Relaxed structures: AlBNP

Films of AlBNP with (11-20) faces were cut to different thicknesses. Each has the bulk's composition, and bare surfaces. Indices refer to the conventional cell of the ordered crystal (P3m1). The in-plane lattice was held at the bulk's, and all atoms relaxed.

The (11-20) surface of AlBNP (P3m1), 4.8 Å film, relaxed in PBE (VASP):
12
Lattice="5.3314 0 0 0 5.4961 0 0 0 16.1732" pbc="T T F"
P 2.213 2.676 6.277
Al 5.2 2.907 6.629
N 4.381 4.548 6.61
B 2.984 4.4 6.752
P 2.075 0.064 8.087
Al 5.004 0.062 8.087
B 2.883 1.908 8.087
N 4.468 1.883 8.087
B 2.984 4.4 9.421
Al 5.2 2.907 9.544
N 4.381 4.548 9.563
P 2.213 2.676 9.896

The (11-20) surface of AlBNP (P3m1), 6.3 Å film, relaxed in PBE (VASP):
16
Lattice="5.3314 0 0 0 5.4961 0 0 0 17.7598" pbc="T T F"
P 2.221 2.679 6.23
Al 5.252 2.9 6.675
N 4.387 4.511 6.687
B 2.981 4.374 6.798
B 2.887 1.881 8.002
P 2.101 0.044 8.105
Al 5.024 0.061 8.084
N 4.469 1.871 8.054
P 2.101 2.792 9.655
Al 5.024 2.809 9.675
N 4.469 4.62 9.706
B 2.887 4.629 9.758
B 2.981 1.626 10.962
Al 5.252 0.152 11.084
N 4.387 1.763 11.073
P 2.221 5.427 11.53

The (11-20) surface of AlBNP (P3m1), 7.9 Å film, relaxed in PBE (VASP):
20
Lattice="5.3314 0 0 0 5.4961 0 0 0 19.3464" pbc="T T F"
P 2.234 2.664 6.25
Al 5.261 2.883 6.688
N 4.405 4.5 6.673
B 3 4.368 6.775
B 2.889 1.875 8.028
P 2.103 0.045 8.052
Al 5.036 0.045 8.086
N 4.481 1.859 8.087
P 2.124 2.771 9.673
Al 5.024 2.8 9.673
B 2.878 4.619 9.673
N 4.461 4.629 9.673
P 2.103 0.045 11.295
Al 5.036 0.045 11.26
B 2.889 1.875 11.319
N 4.481 1.859 11.259
B 3 4.368 12.572
Al 5.261 2.883 12.659
N 4.405 4.5 12.673
P 2.234 2.664 13.097

The (11-20) surface of AlBNP (P3m1), 9.5 Å film, relaxed in PBE (VASP):
24
Lattice="5.3314 0 0 0 5.4961 0 0 0 20.933" pbc="T T F"
P 2.247 2.659 6.234
Al 5.275 2.874 6.69
N 4.414 4.489 6.696
B 3.007 4.358 6.784
B 2.901 1.866 8.011
P 2.111 0.04 8.059
Al 5.044 0.038 8.103
N 4.49 1.851 8.085
P 2.12 2.775 9.63
Al 5.033 2.793 9.676
B 2.874 4.616 9.689
N 4.467 4.619 9.702
B 2.874 1.868 11.244
N 4.467 1.871 11.231
P 2.12 0.027 11.303
Al 5.033 0.045 11.257
Al 5.044 2.786 12.83
N 4.49 4.599 12.848
P 2.111 2.788 12.874
B 2.901 4.614 12.922
B 3.007 1.61 14.149
Al 5.275 0.126 14.243
N 4.414 1.74 14.237
P 2.247 5.407 14.699
